Cubic KFeO3 from first principles

This crystal was derived from LiRuO3 (R3c) by replacing Li by K, then replacing Ru by Fe.

Method
r2SCAN: meta-GGA DFT (VASP), gave the structure
PBEsol: plane-wave DFT (VASP), relaxed for itself

Computing times, on virtual CPUs of a shared Intel Xeon server
Method | k-points | One run
r2SCAN (VASP) | 9×9×9 | not given
r2SCAN (GPAW) | 9×9×9 | 94 s on 8 CPUs
PBEsol (VASP) | 9×9×9 | not given
OFR2 (VASP) | 9×9×9 | not given
LAK (VASP) | 9×9×9 | not given
RPA@r2SCAN (VASP) | n/a | not given
PBEsol+DMFT (w2dynamics) | 10×10×10 | not given
One run is the wall time to compute the 5-atom cell from scratch, at fixed geometry with those k-points, plus any analysis of its bands, orbitals and charges, which differs between methods. The RPA's time for a cell covers about twenty starts of its program, on the primitive cell and several k-meshes, which count as one run. DMFT's k-points and times are for primitive cells, which can have fewer atoms, and one run covers its bands and all the iterations of its loop.

r2SCAN tends to overstate a metal's moments. r2SCAN often misses the gap of magnetic compounds like this one. The density of states is a broadened average over interpolated bands, and can be 20% or more from the value at the Fermi level itself. Bulk KFeO3 (KFeO3) was computed with parallel spins. At its relaxed geometry under PBEsol, the lower of two antiparallel starts ends about 85 meV per magnetic atom higher, and no other order was tried. That test may not hold for r2SCAN, which finds much larger moments.

Properties
Property | Method and value
Formation energy (eV/atom) | r2SCAN gives −1.313, PBEsol gives −1.193
Spin moment per atom (μB) | r2SCAN gives 0.90, PBEsol gives 0.78
Volume per atom (Å³) | r2SCAN gives 11.15, PBEsol gives 10.78
Density of states within 0.4 eV of E_F (states/eV per atom) | r2SCAN gives 0.36, PBEsol gives 0.46

It has no band gap in r2SCAN, and the states at the Fermi level are mainly O p. The machine-learned potential CHGNet 0.3.0 disagrees on the volume per atom, giving 12.17 Å³. The hybrid HSE06 in the program VASP has no result, as it failed a test of convergence. Dynamical mean-field theory (PBEsol+DMFT in w2dynamics; U = 7.2 eV and J = 0.82 eV on Fe d; a static U of 8 eV on O p) describes the paramagnet at 600 K. Such results depend on U and J, and some true Mott insulators stay metals. The paramagnet is a metal whose carriers scatter strongly off the large moments of Fe, so no mass enhancement is given. It has unscreened d moments of up to 3.0 μB.

Stability
At 0 K, the machine-learned potential CHGNet 0.3.0 finds no imaginary vibration in a supercell of 40 atoms. The RPA's numerical error is about 5 meV per atom in a crystal with a clear gap and 15 in one without (40 in a magnetic metal), or at times three times that, so it doesn't resolve smaller differences. Its formation energies count from magnetic elements whose own energies can be 0.1 to 0.2 eV per atom off. In RPA@r2SCAN (VASP), at the r2SCAN geometry, this crystal's formation energy from the elements is −1.226 eV/atom.

Structure
The crystal is cubic (Pm-3m). Its primitive cell in JSON:
{"lattice_angstrom": [[2.7016, -1.5598, 2.2059], [0.0, 3.1196, 2.2059], [-2.7016, -1.5598, 2.2059]], "species": ["K", "O", "O", "O", "Fe"], "fractional": [[0.0693, 0.0693, 0.0693], [0.5693, 0.5693, 0.0693], [0.5693, 0.0693, 0.5693], [0.0693, 0.5693, 0.5693], [0.5693, 0.5693, 0.5693]]}